Computed properties of Ni5Ru3Si12 (C222)

Ni5Ru3Si12 was built from Co2Si3 (P-4c2) by replacing Co by Pt, then replacing Pt by Ru, then replacing 62.5% of the Ru by Ni in an ordered pattern.

How was it computed?
VASP relaxed the cell in r2SCAN, with PBE PAW potentials (Si, Ni, Ru_pv), a 450 eV cutoff, Gaussian smearing of 0.1 eV. A copy was also relaxed with PBEsol (VASP) and the machine-learned potential MACE-MPA-0.

Computing times, on virtual CPUs of a shared Intel Xeon server
Method | k-points | One run
r2SCAN (VASP) | 6×6×4 | not given
r2SCAN (GPAW) | 6×6×4 | 7.3 min on 8 CPUs
PBEsol (VASP) | 6×6×4 | not given
mTASK (VASP) | 6×6×4 | not given
MACE-MPA-0 | n/a | under 1 s on 1 CPU
One run is the wall time to compute the 20-atom cell from scratch, at fixed geometry with those k-points, plus any analysis of its bands, orbitals and charges, which differs between methods.

A machine-learned potential finds that this structure, once disturbed, distorts and gains at least 59 meV per atom. The properties listed below are for a state with no moment on Ni. The density of states is a broadened average over interpolated bands, and can be 20% or more from the value at the Fermi level itself.

What does the calculation predict?
Method | Formation energy (eV/atom) | Volume per atom (Å³) | Density of states within 0.4 eV of E_F (states/eV per atom)
r2SCAN | −0.216 | 13.14 | 0.45
PBEsol | −0.352 | 13.04 | 0.49
MACE-MPA-0 | −0.332 | 13.14 | n/a

It has no band gap in r2SCAN, and the states at the Fermi level are mainly Ni d and Ru d.

What is known of its stability?
At 0 K, MACE-MPA-0 finds it unstable, with imaginary vibration at the zone centre (down to 49i cm⁻¹).

Where are the atoms?
The crystal is orthorhombic, C222 (No. 21), with a = 7.711 Å, b = 7.874 Å, c = 8.657 Å. Its sites are Si 4f (0.336, 0, 1/2), 4g (0, 0.327, 0), 8l (0.238, 0.076, 0.149), 8l (0.080, 0.230, 0.649); Ni 2d (0, 0, 1/2), 4j (0, 1/2, 0.261), 4k (1/4, 3/4, 0.130); Ru 2a (0, 0, 0), 4k (1/4, 1/4, 0.381).